Relaxed structures: Al4SeS3

One point defect at a time was put into Al4SeS3: S vacancy (site 1 of 3); Se vacancy; Se interstitial. The perfect cell has 32 atoms. Its lattice was held, and the atoms relaxed.

A neutral S vacancy (site 1 of 3) in Al4SeS3 (P3m1), 32-atom cell, relaxed in PBE+D3(BJ) (GPAW):
{"group": "P3m1", "cell": {"a": 7.184, "c": 15.866}, "sites": [["Al", "1a", 0, 0, 0.1729], ["Al", "1a", 0, 0, 0.335], ["Al", "1c", "2/3", "1/3", 0.6712], ["Al", "1c", "2/3", "1/3", 0.8321], ["Al", "3d", 0.0002, 0.5001, 0.1719], ["Al", "3d", 0.0004, 0.5002, 0.3341], ["Al", "3d", 0.1508, 0.3016, 0.8324], ["Al", "3d", 0.1623, 0.3246, 0.669], ["S", "1a", 0, 0, 0.5965], ["S", "1c", "2/3", "1/3", 0.4003], ["S", "3d", 0.0013, 0.5006, 0.6054], ["S", "3d", 0.0035, 0.5017, 0.8937], ["S", "3d", 0.1669, 0.3339, 0.4008], ["Se", "1c", "2/3", "1/3", 0.0941], ["Se", "3d", 0.166, 0.3321, 0.0937]]}

A neutral Se vacancy in Al4SeS3 (P3m1), 32-atom cell, relaxed in PBE+D3(BJ) (GPAW):
{"group": "P3m1", "cell": {"a": 7.184, "c": 15.866}, "sites": [["Al", "1b", "1/3", "2/3", 0.6674], ["Al", "1b", "1/3", "2/3", 0.8296], ["Al", "1c", "2/3", "1/3", 0.1721], ["Al", "1c", "2/3", "1/3", 0.3325], ["Al", "3d", 0.1719, 0.3438, 0.3342], ["Al", "3d", 0.1884, 0.3769, 0.1712], ["Al", "3d", 0.3331, 0.1666, 0.6682], ["Al", "3d", 0.3334, 0.1667, 0.8306], ["S", "1b", "1/3", "2/3", 0.4079], ["S", "1c", "2/3", "1/3", 0.6019], ["S", "1c", "2/3", "1/3", 0.8967], ["S", "3d", 0.1664, 0.3327, 0.6016], ["S", "3d", 0.1673, 0.3345, 0.8969], ["S", "3d", 0.3314, 0.1657, 0.3974], ["Se", "3d", 0.3289, 0.1645, 0.0984]]}

A neutral Se interstitial in Al4SeS3 (P3m1), 32-atom cell, relaxed in PBE+D3(BJ) (GPAW):
33
Lattice="7.1843 0 0 -3.5922 6.2218 0 0 0 15.8656" pbc="T T T"
Se 1.801 3.078 1.585
Se 5.387 3.074 1.567
Se 0.021 6.198 1.62
Se 3.591 6.186 1.567
Al 1.787 0.995 2.816
Al 5.417 1.018 2.825
Al -0.011 4.108 2.816
Al 3.608 4.121 2.813
Al 1.789 0.996 5.378
Al 5.413 1.016 5.362
Al -0.008 4.109 5.378
Al 3.604 4.119 5.381
S 1.8 3.078 6.431
S 5.387 3.073 6.431
S 0.021 6.198 6.38
S 3.589 6.187 6.431
S 1.853 0.832 9.212
S -0.118 4.246 9.212
S 3.677 4.161 9.419
S 5.448 1.036 9.743
Al 1.758 3.053 9.729
Al -1.707 3.198 10.618
Al -3.441 6.202 10.618
Al -0.035 6.166 10.581
Se 1.034 2.636 11.901
Al -1.702 3.2 13.182
Al -3.437 6.205 13.182
Al -0.033 6.167 13.221
S 5.451 1.038 14.058
Al 1.761 3.055 14.069
S 3.68 4.163 14.383
S 1.856 0.834 14.592
S -0.115 4.248 14.592
